Relaxed structures: Rb2H2Te

Films of Rb2H2Te with (010) faces were cut to different thicknesses. Each has the bulk's composition, and bare surfaces. Indices refer to the conventional cell of the ordered crystal (C2/c). The in-plane lattice was held at the bulk's, and all atoms relaxed.

Rb2H2Te (C2/c), relaxed in PBEsol:
{"group": "C2/c", "cell": {"a": 10.46, "b": 5.91, "c": 10.326, "beta": 110.97}, "sites": [["H", "8f", 0.2238, 0.2955, 0.4809], ["Rb", "8f", 0.1266, 0.2331, 0.1268], ["Te", "4e", 0, 0.273, 0.75]]}

The (010) surface of Rb2H2Te (C2/c), 5.9 Å film, relaxed in HSE06:
20
Lattice="10.4989 0.0268 0 -3.7821 9.9378 0 0 0 16.4947" pbc="T T F"
H 3.893 1.881 5.594
H -2.426 8.07 5.594
H 3.819 1.722 6.323
H -2.351 8.23 6.323
Rb 0.67 1.37 6.677
Rb 0.797 8.582 6.677
Rb 7.902 3.623 6.762
Rb 4.064 6.355 6.762
Te 0.734 4.976 7.056
Te 7.874 0.02 7.156
Te 2.625 0.007 9.339
Te 5.983 4.989 9.439
Rb 2.653 3.61 9.733
Rb -1.186 6.341 9.733
Rb 5.919 1.383 9.817
Rb 6.047 8.595 9.817
H 9.068 1.735 10.172
H 2.898 8.243 10.172
H 9.143 1.894 10.9
H 2.824 8.084 10.9

The (010) surface of Rb2H2Te (C2/c), 5.9 Å film, relaxed in PBEsol:
20
Lattice="10.3332 0.0008 0 -3.7465 9.7625 0 0 0 16.4947" pbc="T T F"
H 3.801 1.825 6.081
H -2.381 7.938 6.081
Rb 0.659 1.337 6.653
Rb 0.761 8.426 6.653
H 3.63 1.521 6.771
Rb 7.75 3.546 6.78
Rb 4.004 6.218 6.78
H -2.21 8.242 6.771
Te 0.71 4.881 7.045
Te 7.75 0.001 7.193
Te 2.583 0 9.302
Te 5.877 4.882 9.45
H 8.796 1.521 9.723
Rb 2.583 3.546 9.714
Rb -1.163 6.217 9.714
H 2.957 8.242 9.723
Rb 5.825 1.337 9.842
Rb 5.928 8.426 9.842
H 8.968 1.825 10.413
H 2.786 7.938 10.413

The (010) surface of Rb2H2Te (C2/c), 5.9 Å film, relaxed in r2SCAN:
20
Lattice="10.4673 0.0192 0 -3.7778 9.9076 0 0 0 16.4947" pbc="T T F"
H 3.883 1.874 5.66
H -2.427 8.043 5.66
H 3.807 1.698 6.383
H -2.351 8.219 6.383
Rb 0.681 1.357 6.651
Rb 7.864 3.61 6.743
Rb 4.059 6.326 6.743
Rb 0.775 8.56 6.651
Te 0.728 4.959 7.047
Te 7.85 0.014 7.157
Te 2.617 0.005 9.338
Te 5.962 4.968 9.447
Rb 5.915 1.367 9.844
Rb 2.631 3.6 9.752
Rb -1.175 6.317 9.752
Rb 6.008 8.57 9.844
H 9.041 1.708 10.111
H 2.882 8.229 10.111
H 9.116 1.884 10.834
H 2.807 8.052 10.834

The (010) surface of Rb2H2Te (C2/c), 8.9 Å film, relaxed in HSE06:
30
Lattice="10.4989 0.0268 0 -3.7821 9.9378 0 0 0 19.4496" pbc="T T F"
H 3.914 1.96 6.129
H -2.447 7.991 6.129
Rb 0.688 1.368 6.746
Rb 0.779 8.583 6.746
H 3.797 1.703 6.824
Rb 7.898 3.633 6.818
Te 0.734 4.976 6.812
Rb 4.069 6.345 6.818
H -2.33 8.248 6.824
Te 7.874 0.02 6.879
Te 2.625 0.007 9.692
H 9.363 2.191 9.676
Rb 2.536 3.711 9.695
Rb -1.069 6.24 9.695
H 2.603 7.787 9.676
Rb 6.072 1.285 9.754
H -0.755 2.804 9.774
Te 5.983 4.989 9.758
H 2.222 7.147 9.774
Rb 5.894 8.693 9.754
Te 7.874 0.02 12.638
Rb 0.71 1.362 12.632
H 4.811 3.292 12.626
Te 0.734 4.976 12.57
H 7.156 6.685 12.626
Rb 0.757 8.589 12.632
Rb 7.92 3.628 12.704
Rb 4.047 6.35 12.704
H 4.694 3.035 13.32
H 7.272 6.943 13.32

The (010) surface of Rb2H2Te (C2/c), 8.9 Å film, relaxed in PBEsol:
30
Lattice="10.3332 0.0008 0 -3.7465 9.7625 0 0 0 19.4496" pbc="T T F"
Rb 0.695 1.322 6.805
H 3.885 2.022 6.829
Rb 7.755 3.549 6.821
Te 0.71 4.881 6.805
Rb 3.998 6.214 6.821
H -2.465 7.741 6.829
Rb 0.725 8.44 6.805
Te 7.75 0.001 6.966
H 3.657 1.597 7.436
H -2.237 8.165 7.436
H 9.207 2.132 9.595
H 2.546 7.632 9.595
Te 2.583 0 9.744
Rb 2.481 3.638 9.657
Te 5.877 4.882 9.705
Rb -1.061 6.125 9.657
Rb 5.979 1.244 9.793
Rb 5.775 8.52 9.793
H -0.747 2.75 9.855
H 2.167 7.013 9.855
H 4.803 3.285 12.014
H 6.95 6.479 12.014
Te 0.71 4.881 12.483
Te 7.75 0.001 12.645
Rb 0.705 1.333 12.629
H 4.574 2.86 12.621
Rb 7.765 3.56 12.645
Rb 3.989 6.204 12.645
H 7.179 6.904 12.621
Rb 0.715 8.43 12.629

The (010) surface of Rb2H2Te (C2/c), 8.9 Å film, relaxed in r2SCAN:
30
Lattice="10.4673 0.0192 0 -3.7778 9.9076 0 0 0 19.4496" pbc="T T F"
H 3.895 2.128 6.54
H -2.44 7.789 6.54
Rb 0.706 1.345 6.756
Rb 7.861 3.614 6.789
Te 0.728 4.959 6.758
Rb 4.063 6.322 6.789
Rb 0.75 8.573 6.756
Te 7.85 0.014 6.919
H 3.766 1.732 7.165
H -2.31 8.185 7.165
H 9.346 2.188 9.604
H 2.578 7.748 9.604
Te 2.617 0.005 9.729
Rb 2.518 3.696 9.654
Te 5.962 4.968 9.721
Rb -1.062 6.221 9.654
Rb 6.061 1.277 9.796
H -0.767 2.785 9.846
H 2.223 7.132 9.846
Rb 5.862 8.66 9.796
H 4.812 3.241 12.285
H 7.111 6.695 12.285
Te 0.728 4.959 12.53
Te 7.85 0.014 12.692
Rb 0.718 1.359 12.66
Rb 7.873 3.628 12.694
Rb 4.05 6.308 12.694
Rb 0.738 8.559 12.66
H 4.683 2.845 12.909
H 7.24 7.091 12.909

The (010) surface of Rb2H2Te (C2/c), 11.8 Å film, relaxed in HSE06:
40
Lattice="10.4989 0.0268 0 -3.7821 9.9378 0 0 0 22.4046" pbc="T T F"
H 3.926 2.003 6.02
H -2.459 7.948 6.02
Rb 0.696 1.367 6.673
H 3.825 1.741 6.715
H -2.357 8.211 6.715
Rb 0.772 8.584 6.673
Rb 7.897 3.637 6.776
Te 0.734 4.976 6.835
Rb 4.069 6.341 6.776
Te 7.874 0.02 6.96
H 9.213 1.999 9.274
H 2.753 7.979 9.274
Te 2.625 0.007 9.497
Te 5.983 4.989 9.615
H 9.516 2.555 9.682
Rb 2.517 3.717 9.723
Rb -1.05 6.234 9.723
H 2.45 7.423 9.682
Rb 6.066 1.283 9.82
Rb 5.9 8.695 9.82
Rb 0.816 1.27 12.585
Rb 0.651 8.681 12.585
H 4.267 2.541 12.722
Rb 7.767 3.73 12.682
Rb 4.2 6.248 12.682
H -2.799 7.41 12.722
Te 0.734 4.976 12.79
Te 7.874 0.02 12.907
H 3.963 1.986 13.13
H -2.496 7.965 13.13
Te 2.625 0.007 15.444
Rb 2.647 3.624 15.628
Te 5.983 4.989 15.569
Rb -1.18 6.327 15.628
Rb 5.945 1.381 15.732
H 9.074 1.754 15.689
H 2.892 8.224 15.689
Rb 6.021 8.597 15.732
H 9.175 2.016 16.385
H 2.791 7.962 16.385

The (010) surface of Rb2H2Te (C2/c), 11.8 Å film, relaxed in PBEsol:
40
Lattice="10.3332 0.0008 0 -3.7465 9.7625 0 0 0 22.4046" pbc="T T F"
H 3.925 1.926 6.549
H -2.505 7.837 6.549
Rb 0.704 1.337 6.744
Rb 0.716 8.426 6.744
Rb 7.758 3.567 6.81
Rb 3.996 6.197 6.81
Te 0.71 4.881 6.906
Te 7.75 0.001 6.958
H 3.686 1.575 7.195
H -2.266 8.188 7.195
H 8.961 1.789 9.01
H 2.792 7.975 9.01
H 9.299 2.329 9.459
H 2.455 7.435 9.459
Te 2.583 0 9.567
Te 5.877 4.882 9.618
Rb 5.986 1.239 9.815
Rb 2.461 3.655 9.766
Rb -1.041 6.108 9.766
Rb 5.768 8.525 9.815
Rb 0.819 1.239 12.59
Rb 7.628 3.656 12.638
Rb 4.125 6.108 12.638
Rb 0.601 8.524 12.59
Te 7.75 0.001 12.838
Te 0.71 4.881 12.786
H 4.132 2.328 12.945
H -2.712 7.435 12.945
H 3.794 1.789 13.394
H -2.374 7.974 13.394
H 8.852 1.575 15.21
H 2.901 8.189 15.21
Te 2.583 0 15.447
Te 5.877 4.882 15.499
Rb 2.591 3.567 15.594
Rb -1.171 6.196 15.594
Rb 5.87 1.338 15.66
Rb 5.883 8.426 15.66
H 9.091 1.926 15.856
H 2.662 7.837 15.856

The (010) surface of Rb2H2Te (C2/c), 11.8 Å film, relaxed in r2SCAN:
40
Lattice="10.4673 0.0192 0 -3.7778 9.9076 0 0 0 22.4046" pbc="T T F"
H 3.919 2.009 6.09
H -2.463 7.908 6.09
Rb 0.708 1.353 6.667
Rb 0.747 8.565 6.667
H 3.816 1.732 6.777
Rb 7.862 3.622 6.774
Te 0.728 4.959 6.834
Rb 4.061 6.314 6.774
H -2.36 8.185 6.777
Te 7.85 0.014 6.963
H 9.189 1.982 9.268
H 2.734 7.954 9.268
Te 2.617 0.005 9.505
Te 5.962 4.968 9.623
H 9.487 2.529 9.69
Rb 2.501 3.703 9.732
Rb -1.046 6.215 9.732
H 2.436 7.408 9.69
Rb 6.057 1.271 9.837
Rb 5.866 8.665 9.837
Rb 0.824 1.261 12.567
Rb 0.632 8.656 12.567
H 4.254 2.519 12.714
Rb 7.735 3.712 12.673
Rb 4.188 6.224 12.673
H -2.798 7.398 12.714
Te 0.728 4.959 12.782
Te 7.85 0.014 12.9
H 3.955 1.972 13.137
H -2.499 7.945 13.137
Te 2.617 0.005 15.442
H 9.049 1.742 15.627
Rb 2.628 3.612 15.631
Te 5.962 4.968 15.571
Rb -1.172 6.305 15.631
H 2.874 8.194 15.627
Rb 5.942 1.362 15.737
Rb 5.981 8.574 15.737
H 9.152 2.019 16.315
H 2.771 7.918 16.315
